Relaxed structures: AlBN2

In AlBN2, every B atom was replaced by P or Ga. Each began in the structure of AlBN2, and the atoms and the lattice relaxed within its symmetry.

AlBN2 (P-4m2), relaxed in PBE (VASP):
{"group": "P-4m2", "cell": {"a": 2.809, "c": 8.259}, "sites": [["Al", "2g", 0, 0.5, 0.1442], ["B", "2g", 0, 0.5, 0.6059], ["N", "1b", 0.5, 0.5, 0], ["N", "1c", 0.5, 0.5, 0.5], ["N", "2e", 0, 0, 0.2899]]}

AlBN2 (P-4m2), relaxed in PBE+D3(BJ) (CP2K):
{"group": "P-4m2", "cell": {"a": 2.792, "c": 8.206}, "sites": [["Al", "2g", 0, 0.5, 0.1439], ["B", "2g", 0, 0.5, 0.6062], ["N", "1b", 0.5, 0.5, 0], ["N", "1c", 0.5, 0.5, 0.5], ["N", "2e", 0, 0, 0.2893]]}

AlPN2 (P-4m2), unstable to distortion according to a learned potential, relaxed in PBE (VASP):
{"group": "P-4m2", "cell": {"a": 3.356, "c": 7.918}, "sites": [["Al", "2g", 0, 0.5, 0.1298], ["N", "1b", 0.5, 0.5, 0], ["N", "1c", 0.5, 0.5, 0.5], ["N", "2e", 0, 0, 0.2615], ["P", "2g", 0, 0.5, 0.6328]]}

AlPN2 (P-4m2), unstable to distortion according to a learned potential, relaxed in PBE+D3(BJ) (CP2K):
{"group": "P-4m2", "cell": {"a": 3.347, "c": 7.748}, "sites": [["Al", "2g", 0, 0.5, 0.1302], ["N", "1b", 0.5, 0.5, 0], ["N", "1c", 0.5, 0.5, 0.5], ["N", "2e", 0, 0, 0.2639], ["P", "2g", 0, 0.5, 0.6292]]}

AlGaN2 (P-4m2), relaxed in PBE (VASP):
{"group": "P-4m2", "cell": {"a": 3.167, "c": 8.929}, "sites": [["Al", "2g", 0, 0.5, 0.1206], ["Ga", "2g", 0, 0.5, 0.6295], ["N", "1b", 0.5, 0.5, 0], ["N", "1c", 0.5, 0.5, 0.5], ["N", "2e", 0, 0, 0.2398]]}

AlGaN2 (P-4m2), relaxed in PBE+D3(BJ) (CP2K):
{"group": "P-4m2", "cell": {"a": 3.151, "c": 8.887}, "sites": [["Al", "2g", 0, 0.5, 0.1201], ["Ga", "2g", 0, 0.5, 0.6297], ["N", "1b", 0.5, 0.5, 0], ["N", "1c", 0.5, 0.5, 0.5], ["N", "2e", 0, 0, 0.239]]}

AlPN2 (P-4m2), held on the lattice of AlBN2, relaxed in PBE (VASP):
{"group": "P-4m2", "cell": {"a": 2.809, "c": 8.259}, "sites": [["Al", "2g", 0, 0.5, 0.1324], ["N", "1b", 0.5, 0.5, 0], ["N", "1c", 0.5, 0.5, 0.5], ["N", "2e", 0, 0, 0.2718], ["P", "2g", 0, 0.5, 0.6241]]}

AlPN2 (P-4m2), held on the lattice of AlBN2, relaxed in PBE+D3(BJ) (CP2K):
{"group": "P-4m2", "cell": {"a": 2.792, "c": 8.206}, "sites": [["Al", "2g", 0, 0.5, 0.1316], ["N", "1b", 0.5, 0.5, 0], ["N", "1c", 0.5, 0.5, 0.5], ["N", "2e", 0, 0, 0.2703], ["P", "2g", 0, 0.5, 0.6229]]}
